Relaxed structures: MgZnGe2O6

In MgZnGe2O6, one Ge atom in 8 (site 2 of 2) was replaced by B, Si or Sb. All runs used one cell of 40 atoms, in which the atoms and the lattice relaxed.

B substituting for Ge (site 2 of 2) in MgZnGe2O6 (R3), 1 in 8, spin-polarized, relaxed in PBEsol (GPAW):
{"group": "R3", "cell": {"a": 9.882, "c": 13.931}, "sites": [["B", "3a", 0, 0, 0.9108], ["Ge", "3a", 0, 0, 0.1561], ["Ge", "9b", 0.165, 0.3359, 0.177], ["Ge", "9b", 0.166, 0.8264, 0.4824], ["Mg", "3a", 0, 0, 0.3587], ["Mg", "9b", 0.1677, 0.8302, 0.6889], ["O", "9b", 0.0092, 0.6563, 0.2405], ["O", "9b", 0.0139, 0.3405, 0.0916], ["O", "9b", 0.0149, 0.1592, 0.2464], ["O", "9b", 0.0168, 0.199, 0.5763], ["O", "9b", 0.0221, 0.8468, 0.0912], ["O", "9b", 0.1501, 0.0176, 0.9149], ["O", "9b", 0.1588, 0.6789, 0.0897], ["O", "9b", 0.1726, 0.1559, 0.7417], ["Zn", "3a", 0, 0, 0.6529], ["Zn", "9b", 0.1667, 0.3338, 0.9668]]}

Si substituting for Ge (site 2 of 2) in MgZnGe2O6 (R3), 1 in 8, relaxed in PBEsol (GPAW):
{"group": "R3", "cell": {"a": 9.901, "c": 13.823}, "sites": [["Ge", "3a", 0, 0, 0.1547], ["Ge", "9b", 0.1669, 0.8331, 0.1774], ["Ge", "9b", 0.1684, 0.8312, 0.4881], ["Mg", "3a", 0, 0, 0.3593], ["Mg", "9b", 0.0007, 0.5013, 0.3591], ["O", "9b", 0.0088, 0.6898, 0.5799], ["O", "9b", 0.0098, 0.1923, 0.5796], ["O", "9b", 0.0137, 0.1582, 0.2458], ["O", "9b", 0.0191, 0.3441, 0.0907], ["O", "9b", 0.0198, 0.8442, 0.0909], ["O", "9b", 0.1506, 0.1431, 0.7602], ["O", "9b", 0.1538, 0.6738, 0.0915], ["O", "9b", 0.1655, 0.0217, 0.9092], ["Si", "3a", 0, 0, 0.8414], ["Zn", "3a", 0, 0, 0.6327], ["Zn", "9b", 0.004, 0.5005, 0.6315]]}

Sb substituting for Ge (site 2 of 2) in MgZnGe2O6 (R3), 1 in 8, relaxed in PBEsol (GPAW):
{"group": "R3", "cell": {"a": 10.084, "c": 13.908}, "sites": [["Ge", "3a", 0, 0, 0.1536], ["Ge", "9b", 0.0019, 0.5015, 0.8438], ["Ge", "9b", 0.0089, 0.5035, 0.1542], ["Mg", "3a", 0, 0, 0.358], ["Mg", "9b", 0.0015, 0.4997, 0.3604], ["O", "9b", 0.0055, 0.1855, 0.5782], ["O", "9b", 0.0091, 0.691, 0.5777], ["O", "9b", 0.0165, 0.1574, 0.2452], ["O", "9b", 0.0191, 0.8443, 0.0909], ["O", "9b", 0.0218, 0.3453, 0.0917], ["O", "9b", 0.1585, 0.6781, 0.0902], ["O", "9b", 0.1658, 0.4753, 0.5825], ["O", "9b", 0.167, 0.1494, 0.7564], ["Sb", "3a", 0, 0, 0.8498], ["Zn", "3a", 0, 0, 0.6254], ["Zn", "9b", 0.1681, 0.8272, 0.9666]]}
